Relaxed structures: Ga4AlP2As3

Films of Ga4AlP2As3 with (100) faces were cut to different thicknesses. Each has the bulk's composition, and bare surfaces. Indices refer to the conventional cell of the ordered crystal (I-4m2). The in-plane lattice was held at the bulk's, and all atoms relaxed.

The (100) surface of Ga4AlP2As3 (I-4m2), 3.9 Å film, relaxed in PBEsol:
20
Lattice="3.943 0 0 0 27.8383 0 0 0 14.97" pbc="T T F"
As 1.971 27.617 5.828
As 1.971 5.693 5.917
As 1.971 21.735 5.887
Ga 0 4.589 6.786
Ga 0 26.6 6.771
P 1.971 10.773 6.941
P 1.971 16.595 6.934
Al 0 21.015 7.105
Ga 1.971 1.719 7.221
Ga 1.971 23.733 7.199
Ga 0 15.638 7.749
Ga 0 9.814 7.771
Al 1.971 7.096 7.865
P 0 2.676 8.036
P 0 24.693 8.029
Ga 1.971 12.681 8.199
Ga 1.971 18.508 8.184
As 0 7.816 9.083
As 0 13.698 9.142
As 0 19.613 9.053

The (100) surface of Ga4AlP2As3 (I-4m2), 5.9 Å film, relaxed in PBEsol:
30
Lattice="3.943 0 0 0 27.8383 0 0 0 16.94" pbc="T T F"
As 1.971 0.01 6.231
As 1.971 5.492 6.239
As 1.971 22.396 6.219
P 1.971 11.147 6.338
P 1.971 16.742 6.336
Al 0 21.154 6.84
Ga 0 4.269 6.901
Ga 0 9.988 6.869
Ga 0 15.58 6.859
Ga 0 26.615 6.88
Ga 1.971 1.134 8.47
P 0 2.511 8.47
Al 1.971 6.633 8.47
As 0 8.125 8.47
Ga 1.971 12.245 8.47
As 0 13.729 8.47
Ga 1.971 17.834 8.47
As 0 19.319 8.47
Ga 1.971 23.5 8.47
P 0 24.879 8.47
Ga 0 4.269 10.039
Ga 0 9.988 10.071
Ga 0 15.58 10.081
Al 0 21.154 10.1
Ga 0 26.615 10.06
P 1.971 11.147 10.602
P 1.971 16.742 10.604
As 1.971 0.01 10.709
As 1.971 5.492 10.701
As 1.971 22.396 10.721

The (100) surface of Ga4AlP2As3 (I-4m2), 7.9 Å film, relaxed in PBEsol:
40
Lattice="3.943 0 0 0 27.8383 0 0 0 18.91" pbc="T T F"
P 1.971 11.129 6.107
As 1.971 5.338 6.16
P 1.971 16.849 6.244
As 1.971 22.506 6.374
As 1.971 27.794 6.426
Ga 0 10.029 6.749
Ga 0 15.71 6.811
Ga 0 4.244 7.03
Al 0 21.299 7.075
Ga 0 26.643 7.223
Ga 1.971 12.358 8.123
Al 1.971 6.729 8.193
As 0 8.186 8.313
As 0 13.8 8.285
Ga 1.971 17.947 8.335
Ga 1.971 1.24 8.531
As 0 19.387 8.564
Ga 1.971 23.598 8.585
P 0 2.585 8.657
P 0 24.933 8.796
P 1.971 11.014 10.114
As 1.971 5.468 10.346
Ga 0 9.679 10.325
P 1.971 16.504 10.253
Ga 0 15.16 10.379
Ga 0 4.028 10.575
As 1.971 22.105 10.597
As 1.971 27.719 10.625
Al 0 20.648 10.717
Ga 0 26.277 10.787
Ga 1.971 12.724 11.687
Al 1.971 7.38 11.835
Ga 1.971 18.163 11.88
Ga 1.971 1.791 12.099
Ga 1.971 23.948 12.161
As 0 8.587 12.536
As 0 13.875 12.484
P 0 2.929 12.666
As 0 19.257 12.75
P 0 25.048 12.803
